Relaxed structures: SnSi2

One point defect at a time was put into SnSi2: Sn vacancy; Si vacancy; Sn-on-Si antisite. The perfect cell has 27 atoms. Its lattice was held, and the atoms relaxed.

A neutral Sn vacancy in SnSi2 (I4/mmm), 27-atom cell, relaxed in PBEsol (VASP):
{"group": "I4/mmm", "cell": {"a": 9.943, "c": 10.236}, "sites": [["Si", "4e", 0, 0, 0.279], ["Si", "16m", 0.1674, 0.1674, 0.2048], ["Si", "16n", 0, 0.3372, 0.299], ["Sn", "8h", 0.1624, 0.1624, 0.5], ["Sn", "8i", 0, 0.3172, 0]]}

A neutral Si vacancy in SnSi2 (I4/mmm), 27-atom cell, relaxed in PBEsol (VASP):
{"group": "I4mm", "cell": {"a": 9.943, "c": 10.236}, "sites": [["Si", "2a", 0, 0, 0.6511], ["Si", "8c", 0.1544, 0.1544, 0.5358], ["Si", "8c", 0.1836, 0.1836, 0.136], ["Si", "8d", 0, 0.3168, 0.0371], ["Si", "8d", 0, 0.3415, 0.6216], ["Sn", "2a", 0, 0, 0.2973], ["Sn", "8c", 0.1687, 0.1687, 0.8343], ["Sn", "8d", 0, 0.3376, 0.3388]]}

A neutral Sn-on-Si antisite in SnSi2 (I4/mmm), 27-atom cell, relaxed in PBEsol (VASP):
{"group": "I4mm", "cell": {"a": 9.943, "c": 10.236}, "sites": [["Si", "2a", 0, 0, 0.64], ["Si", "8c", 0.1594, 0.1594, 0.5289], ["Si", "8c", 0.1844, 0.1844, 0.1357], ["Si", "8d", 0, 0.3277, 0.0424], ["Si", "8d", 0, 0.3316, 0.6261], ["Sn", "2a", 0, 0, 0.0293], ["Sn", "2a", 0, 0, 0.3338], ["Sn", "8c", 0.1727, 0.1727, 0.8293], ["Sn", "8d", 0, 0.3365, 0.3368]]}
